Tetragonal AlNbO4 from first principles

This crystal was derived from YNbO4 (P-4m2; itself made from HfO2 by substitution) by replacing Y by Lu, then replacing Lu by Al.

How was it computed?
The geometry is from LDA (VASP, 520 eV cutoff) under symmetry constraints. Single-point runs followed with the hybrid HSE06@PBE (GPAW) and r2SCAN (VASP). Values from the machine-learned potential MACE-MPA-0 follow a separate relaxation.

Computing times, on virtual CPUs of a shared server
Method | k-points | One run
LDA (VASP) | 10×10×7 | not given
r2SCAN (VASP) | 10×10×7 | not given
HSE06@PBE (GPAW) | 6×6×4 | 4.6 min on 2 CPUs
MACE-MPA-0 | n/a | under 1 s on 1 CPU
One run is the wall time to compute the 6-atom cell from scratch, at fixed geometry with those k-points, plus any analysis of its bands, orbitals and charges, which differs between methods.

A machine-learned potential finds that this structure, once disturbed, distorts and gains at least 92 meV per atom.

Where are the atoms?
Tetragonal, P-4m2 (No. 115), with a = 3.357 Å, c = 5.056 Å
O 2g (1/2, 0, 0.327), 2g (0, 1/2, 0.173)
Al 1a (0, 0, 0)
Nb 1c (1/2, 1/2, 1/2)

Nb has 8 O at 1.89 to 2.36 Å; Al has 8 O at 1.89 to 2.36 Å.

What is known of its stability?
At 0 K, MACE-MPA-0 finds it unstable against strain.

What does the calculation predict?
Band gap (eV): LDA gives 2.25, HSE06@PBE gives 4.37, r2SCAN gives 2.70
Formation energy (eV/atom): LDA gives −3.097
Volume per atom (Å³): LDA gives 9.50, MACE-MPA-0 gives 10.22

In LDA the gap is direct; the valence edge is mainly O p; the conduction edge is mainly Nb d.

What has been measured?
A sample of this composition has been made, with a cell that fits C2/m (Powder Diffraction, 1991).